Relaxed structures: Li4PCl

Biaxial strain was applied to Li4PCl in the (0001) plane. Positive strain is tensile. Indices refer to the conventional cell of the ordered crystal (R-3m). The atoms and the rest of the lattice relaxed, so that the only stress is the imposed one.

Li4PCl (R-3m), unstable to distortion according to a learned potential, relaxed in PBEsol (GPAW):
{"group": "R-3m", "cell": {"a": 4.206, "c": 21.159}, "sites": [["Cl", "3b", 0, 0, 0.5], ["Li", "6c", 0, 0, 0.1109], ["Li", "6c", 0, 0, 0.3532], ["P", "3a", 0, 0, 0]]}

Li4PCl (R-3m), -1% biaxial strain in the (0001) plane, relaxed in PBEsol (GPAW):
{"group": "R-3m", "cell": {"a": 4.164, "c": 21.251}, "sites": [["Cl", "3b", 0, 0, 0.5], ["Li", "6c", 0, 0, 0.1105], ["Li", "6c", 0, 0, 0.3538], ["P", "3a", 0, 0, 0]]}

Li4PCl (R-3m), +1% biaxial strain in the (0001) plane, relaxed in PBEsol (GPAW):
{"group": "R-3m", "cell": {"a": 4.248, "c": 21.063}, "sites": [["Cl", "3b", 0, 0, 0.5], ["Li", "6c", 0, 0, 0.1114], ["Li", "6c", 0, 0, 0.3528], ["P", "3a", 0, 0, 0]]}

Li4PCl (R-3m), +2% biaxial strain in the (0001) plane, relaxed in PBEsol (GPAW):
{"group": "R-3m", "cell": {"a": 4.29, "c": 20.959}, "sites": [["Cl", "3b", 0, 0, 0.5], ["Li", "6c", 0, 0, 0.1119], ["Li", "6c", 0, 0, 0.3525], ["P", "3a", 0, 0, 0]]}

Li4PCl (R-3m), +2% biaxial strain in the (0001) plane, other dimensions held, relaxed in PBEsol (GPAW):
{"group": "R-3m", "cell": {"a": 4.29, "c": 21.16}, "sites": [["Cl", "3b", 0, 0, 0.5], ["Li", "6c", 0, 0, 0.1112], ["Li", "6c", 0, 0, 0.352], ["P", "3a", 0, 0, 0]]}
